Relaxed structures from a DFT study of I on Si's site in Si (Fd-3m)

They can include metastable forms, forms that only their symmetry keeps from distorting, and reference structures, such as a clean host or a free molecule. Many lattices were held, and may come from another functional.

A supercell with the defect (1 I and 63 Si atoms, charge +1), relaxed in r2SCAN:
64
Lattice="0 0 10.8796 0 -10.8796 0 10.8796 0 0" pbc="T T T"
I 0.679 -10.201 0.682
Si 6.119 -10.201 0.681
Si 3.443 -7.437 0.711
Si 8.795 -7.437 0.652
Si 0.679 -4.761 0.681
Si 6.119 -4.761 0.681
Si 3.443 -2.085 0.652
Si 8.795 -2.085 0.71
Si 4.772 -8.839 2.043
Si 2.041 -6.108 2.043
Si 7.465 -6.107 2.048
Si 4.773 -3.415 2.048
Si 10.197 -3.414 2.043
Si 7.466 -0.683 2.043
Si 9.94 -8.582 2.3
Si 2.298 -0.94 2.3
Si 3.443 -10.172 3.445
Si 8.795 -10.23 3.445
Si 6.121 -7.478 3.405
Si 0.708 -7.437 3.445
Si 3.402 -4.759 3.405
Si 8.836 -4.763 3.405
Si 0.65 -2.085 3.445
Si 6.117 -2.044 3.405
Si 2.041 -8.839 4.774
Si 7.465 -8.834 4.775
Si 4.759 -6.121 4.761
Si 10.192 -6.107 4.775
Si 2.046 -3.415 4.775
Si 7.479 -3.401 4.761
Si 4.773 -0.688 4.775
Si 10.197 -0.683 4.774
Si 0.679 -10.201 6.121
Si 6.119 -10.201 6.121
Si 3.402 -7.478 6.123
Si 8.836 -7.478 6.119
Si 0.679 -4.761 6.121
Si 6.119 -4.761 6.121
Si 3.402 -2.044 6.119
Si 8.836 -2.044 6.123
Si 4.773 -8.834 7.467
Si 10.197 -8.839 7.468
Si 2.046 -6.107 7.467
Si 7.479 -6.121 7.482
Si 4.758 -3.401 7.482
Si 10.192 -3.415 7.467
Si 2.041 -0.683 7.468
Si 7.465 -0.688 7.467
Si 3.443 -10.23 8.797
Si 8.795 -10.172 8.797
Si 6.117 -7.478 8.838
Si 0.65 -7.437 8.797
Si 3.402 -4.763 8.838
Si 8.836 -4.759 8.838
Si 0.708 -2.085 8.797
Si 6.121 -2.044 8.838
Si 2.298 -8.582 9.943
Si 9.939 -0.941 9.941
Si 7.466 -8.839 10.2
Si 4.773 -6.107 10.194
Si 10.197 -6.108 10.2
Si 2.041 -3.414 10.2
Si 7.465 -3.415 10.194
Si 4.772 -0.683 10.2

A supercell with the defect (1 I and 215 Si atoms, charge +1), relaxed in r2SCAN:
216
Lattice="0 0 16.3194 0 -16.3194 0 16.3194 0 0" pbc="T T T"
Si 14.233 -12.873 0.647
I 0.677 -15.637 0.682
Si 6.132 -15.638 0.681
Si 11.544 -15.64 0.679
Si 3.454 -12.863 0.708
Si 8.839 -12.916 0.68
Si 0.681 -10.184 0.679
Si 6.142 -10.18 0.682
Si 11.545 -10.185 0.673
Si 3.403 -7.48 0.68
Si 8.841 -7.481 0.68
Si 14.277 -7.479 0.679
Si 0.679 -4.772 0.681
Si 6.138 -4.778 0.677
Si 11.54 -4.782 0.681
Si 3.448 -2.087 0.658
Si 14.223 -2.094 0.708
Si 8.84 -2.043 0.68
Si 4.778 -14.276 2.043
Si 10.192 -14.277 2.043
Si 7.485 -11.555 2.041
Si 2.042 -11.536 2.04
Si 12.895 -11.534 2.048
Si 4.765 -8.835 2.04
Si 10.194 -8.834 2.044
Si 15.637 -8.832 2.043
Si 2.042 -6.125 2.043
Si 7.488 -6.128 2.045
Si 12.915 -6.124 2.041
Si 4.787 -3.427 2.047
Si 10.195 -3.405 2.04
Si 15.637 -3.418 2.043
Si 7.485 -0.682 2.043
Si 12.896 -0.682 2.04
Si 15.401 -14.04 2.279
Si 2.312 -0.952 2.332
Si 14.233 -15.672 3.446
Si 8.839 -15.64 3.403
Si 0.713 -12.873 3.446
Si 6.13 -12.914 3.406
Si 11.553 -12.919 3.4
Si 3.408 -10.191 3.405
Si 8.84 -10.198 3.402
Si 14.279 -10.193 3.401
Si 0.681 -7.479 3.403
Si 6.123 -7.481 3.402
Si 11.558 -7.48 3.402
Si 3.402 -4.767 3.401
Si 8.841 -4.762 3.402
Si 14.274 -4.769 3.406
Si 6.127 -2.041 3.401
Si 11.551 -2.047 3.405
Si 3.454 -15.612 3.456
Si 0.653 -2.094 3.456
Si 2.042 -14.279 4.783
Si 7.485 -14.278 4.765
Si 12.895 -14.271 4.785
Si 4.762 -11.558 4.761
Si 10.197 -11.556 4.763
Si 15.632 -11.534 4.785
Si 2.042 -8.834 4.764
Si 7.481 -8.839 4.762
Si 12.916 -8.837 4.763
Si 4.762 -6.122 4.763
Si 10.199 -6.12 4.762
Si 15.638 -6.124 4.765
Si 2.046 -3.431 4.789
Si 7.483 -3.402 4.763
Si 12.919 -3.401 4.761
Si 4.791 -0.686 4.789
Si 10.195 -0.681 4.764
Si 15.64 -0.682 4.783
Si 0.681 -15.64 6.136
Si 6.142 -15.638 6.14
Si 11.545 -15.646 6.135
Si 3.408 -12.914 6.129
Si 8.84 -12.917 6.122
Si 14.279 -12.919 6.127
Si 0.687 -10.185 6.135
Si 6.123 -10.199 6.121
Si 11.56 -10.2 6.12
Si 3.403 -7.48 6.123
Si 8.84 -7.48 6.121
Si 14.278 -7.48 6.121
Si 0.679 -4.782 6.14
Si 6.121 -4.761 6.12
Si 11.559 -4.762 6.121
Si 3.402 -2.042 6.124
Si 8.84 -2.043 6.123
Si 14.275 -2.047 6.128
Si 4.765 -14.28 7.484
Si 10.194 -14.275 7.485
Si 15.637 -14.277 7.487
Si 2.042 -11.556 7.485
Si 7.481 -11.557 7.48
Si 12.916 -11.556 7.483
Si 4.763 -8.839 7.48
Si 10.199 -8.839 7.48
Si 15.636 -8.834 7.485
Si 2.043 -6.128 7.49
Si 7.48 -6.12 7.48
Si 12.917 -6.12 7.48
Si 4.762 -3.402 7.482
Si 10.199 -3.402 7.48
Si 15.64 -3.405 7.484
Si 2.044 -0.684 7.486
Si 7.488 -0.682 7.49
Si 12.916 -0.681 7.485
Si 3.403 -15.64 8.839
Si 8.841 -15.639 8.838
Si 14.277 -15.64 8.84
Si 0.681 -12.916 8.84
Si 6.123 -12.917 8.839
Si 11.558 -12.917 8.839
Si 3.403 -10.196 8.84
Si 8.84 -10.199 8.84
Si 14.278 -10.198 8.839
Si 0.68 -7.481 8.838
Si 6.121 -7.48 8.84
Si 11.559 -7.48 8.839
Si 3.403 -4.762 8.84
Si 8.84 -4.761 8.839
Si 14.277 -4.763 8.839
Si 0.681 -2.043 8.839
Si 6.122 -2.043 8.84
Si 11.557 -2.043 8.84
Si 2.042 -14.277 10.194
Si 7.488 -14.274 10.191
Si 12.915 -14.278 10.195
Si 4.762 -11.557 10.197
Si 10.199 -11.557 10.199
Si 15.638 -11.555 10.195
Si 2.043 -8.829 10.191
Si 7.48 -8.839 10.2
Si 12.917 -8.839 10.199
Si 4.762 -6.12 10.2
Si 10.199 -6.12 10.2
Si 15.635 -6.128 10.191
Si 2.04 -3.403 10.197
Si 7.48 -3.402 10.2
Si 12.917 -3.402 10.197
Si 4.763 -0.68 10.197
Si 10.19 -0.682 10.191
Si 15.637 -0.682 10.194
Si 0.679 -15.638 11.547
Si 6.138 -15.643 11.541
Si 11.54 -15.638 11.537
Si 14.274 -12.914 11.55
Si 0.679 -10.18 11.537
Si 0.684 -4.778 11.541
Si 3.402 -12.918 11.552
Si 8.841 -12.917 11.557
Si 6.121 -10.2 11.559
Si 11.559 -10.199 11.557
Si 3.403 -7.479 11.557
Si 8.84 -7.48 11.558
Si 14.277 -7.481 11.557
Si 6.122 -4.762 11.558
Si 11.56 -4.761 11.559
Si 3.404 -2.044 11.555
Si 8.839 -2.043 11.557
Si 14.278 -2.042 11.552
Si 4.787 -14.272 12.892
Si 10.195 -14.28 12.914
Si 15.637 -14.277 12.902
Si 7.483 -11.557 12.917
Si 12.919 -11.558 12.918
Si 2.046 -11.53 12.889
Si 4.762 -8.837 12.918
Si 10.199 -8.839 12.917
Si 15.64 -8.835 12.914
Si 2.04 -6.123 12.917
Si 7.48 -6.12 12.918
Si 12.917 -6.123 12.917
Si 4.761 -3.4 12.919
Si 10.197 -3.402 12.917
Si 15.632 -3.427 12.892
Si 2.038 -0.678 12.905
Si 7.483 -0.68 12.917
Si 12.89 -0.686 12.889
Si 3.448 -15.661 14.232
Si 14.223 -15.612 14.225
Si 0.653 -12.863 14.225
Si 0.702 -2.087 14.232
Si 8.84 -15.64 14.276
Si 6.127 -12.918 14.278
Si 11.551 -12.914 14.272
Si 3.402 -10.196 14.278
Si 8.84 -10.196 14.276
Si 14.275 -10.191 14.272
Si 0.681 -7.48 14.276
Si 6.122 -7.479 14.276
Si 11.557 -7.48 14.276
Si 3.404 -4.765 14.275
Si 8.839 -4.762 14.276
Si 14.278 -4.767 14.278
Si 6.125 -2.044 14.275
Si 11.556 -2.042 14.277
Si 2.312 -13.987 15.367
Si 15.347 -0.952 15.367
Si 7.485 -14.277 15.637
Si 12.896 -14.28 15.637
Si 10.195 -11.556 15.638
Si 4.791 -11.53 15.633
Si 15.64 -11.536 15.637
Si 2.044 -8.834 15.636
Si 7.488 -8.829 15.637
Si 12.916 -8.834 15.638
Si 4.763 -6.123 15.639
Si 10.19 -6.128 15.637
Si 15.637 -6.125 15.637
Si 2.038 -3.414 15.642
Si 7.483 -3.403 15.639
Si 12.89 -3.431 15.633
Si 4.775 -0.678 15.642
Si 10.194 -0.684 15.635

A supercell with the defect (1 I and 63 Si atoms, charge +1), relaxed in HSE06 with r2SCAN's correction to the forces for the k-mesh:
64
Lattice="0 0 10.8634 0 -10.8634 0 10.8634 0 0" pbc="T T T"
Si 8.784 -7.426 0.647
Si 3.439 -2.082 0.647
I 0.68 -10.185 0.678
Si 6.112 -10.185 0.678
Si 3.439 -7.426 0.709
Si 0.68 -4.754 0.678
Si 6.112 -4.754 0.678
Si 8.784 -2.082 0.709
Si 4.766 -8.824 2.039
Si 2.037 -6.096 2.039
Si 7.454 -6.096 2.044
Si 4.765 -3.407 2.044
Si 10.182 -3.408 2.039
Si 7.454 -0.68 2.039
Si 9.928 -8.57 2.293
Si 2.291 -0.933 2.293
Si 3.439 -10.154 3.437
Si 8.784 -10.217 3.437
Si 6.114 -7.466 3.397
Si 0.711 -7.426 3.437
Si 3.399 -4.751 3.397
Si 8.824 -4.756 3.397
Si 0.649 -2.082 3.437
Si 6.109 -2.041 3.397
Si 2.037 -8.824 4.768
Si 7.454 -8.819 4.767
Si 4.751 -6.11 4.753
Si 10.177 -6.096 4.767
Si 2.042 -3.407 4.767
Si 7.468 -3.393 4.753
Si 4.765 -0.684 4.767
Si 10.182 -0.68 4.768
Si 0.68 -10.185 6.11
Si 6.112 -10.185 6.11
Si 3.399 -7.466 6.112
Si 8.824 -7.466 6.107
Si 0.68 -4.754 6.11
Si 6.112 -4.754 6.11
Si 3.399 -2.041 6.107
Si 8.824 -2.041 6.112
Si 4.765 -8.819 7.456
Si 10.182 -8.824 7.456
Si 2.042 -6.096 7.456
Si 7.468 -6.11 7.47
Si 4.751 -3.393 7.47
Si 10.177 -3.407 7.456
Si 2.037 -0.68 7.456
Si 7.454 -0.684 7.456
Si 3.439 -10.217 8.782
Si 8.784 -10.154 8.782
Si 6.109 -7.466 8.822
Si 0.649 -7.426 8.782
Si 3.399 -4.756 8.822
Si 8.824 -4.751 8.822
Si 0.711 -2.082 8.782
Si 6.114 -2.041 8.822
Si 2.291 -8.57 9.93
Si 9.928 -0.933 9.93
Si 7.454 -8.824 10.184
Si 4.765 -6.096 10.179
Si 10.182 -6.096 10.184
Si 2.037 -3.408 10.184
Si 7.454 -3.407 10.179
Si 4.766 -0.68 10.184

A supercell with the defect (1 I and 63 Si atoms, charge +1), relaxed in PBEsol with r2SCAN's correction to the forces for the k-mesh:
64
Lattice="0 0 10.8716 0 -10.8716 0 10.8716 0 0" pbc="T T T"
Si 8.785 -7.425 0.642
Si 3.445 -2.085 0.635
I 0.662 -10.175 0.697
Si 6.119 -10.195 0.677
Si 3.441 -7.436 0.711
Si 0.683 -4.76 0.677
Si 6.112 -4.753 0.679
Si 8.796 -2.082 0.711
Si 4.773 -8.831 2.04
Si 2.042 -6.101 2.041
Si 7.458 -6.098 2.044
Si 4.764 -3.405 2.048
Si 10.191 -3.413 2.04
Si 7.461 -0.682 2.04
Si 9.886 -8.526 2.345
Si 2.292 -0.931 2.277
Si 3.442 -10.16 3.435
Si 8.785 -10.229 3.446
Si 6.122 -7.472 3.399
Si 0.718 -7.425 3.446
Si 3.402 -4.757 3.399
Si 8.833 -4.762 3.399
Si 0.649 -2.082 3.435
Si 6.117 -2.042 3.399
Si 2.042 -8.831 4.77
Si 7.458 -8.827 4.773
Si 4.756 -6.117 4.755
Si 10.187 -6.098 4.773
Si 2.045 -3.41 4.767
Si 7.477 -3.396 4.754
Si 4.769 -0.686 4.767
Si 10.191 -0.682 4.77
Si 0.683 -10.195 6.112
Si 6.112 -10.192 6.119
Si 3.402 -7.473 6.115
Si 8.833 -7.473 6.109
Si 0.68 -4.753 6.119
Si 6.12 -4.76 6.111
Si 3.406 -2.046 6.106
Si 8.833 -2.042 6.115
Si 4.764 -8.823 7.467
Si 10.191 -8.831 7.458
Si 2.045 -6.104 7.462
Si 7.477 -6.117 7.475
Si 4.759 -3.399 7.472
Si 10.183 -3.405 7.467
Si 2.044 -0.684 7.453
Si 7.464 -0.686 7.462
Si 3.445 -10.236 8.787
Si 8.796 -10.161 8.79
Si 6.116 -7.473 8.829
Si 0.649 -7.437 8.79
Si 3.406 -4.765 8.825
Si 8.833 -4.757 8.829
Si 0.724 -2.085 8.786
Si 6.125 -2.047 8.825
Si 2.291 -8.595 9.941
Si 9.954 -0.933 9.939
Si 7.461 -8.831 10.19
Si 4.769 -6.104 10.186
Si 10.191 -6.102 10.19
Si 2.044 -3.419 10.187
Si 7.464 -3.41 10.186
Si 4.778 -0.685 10.187
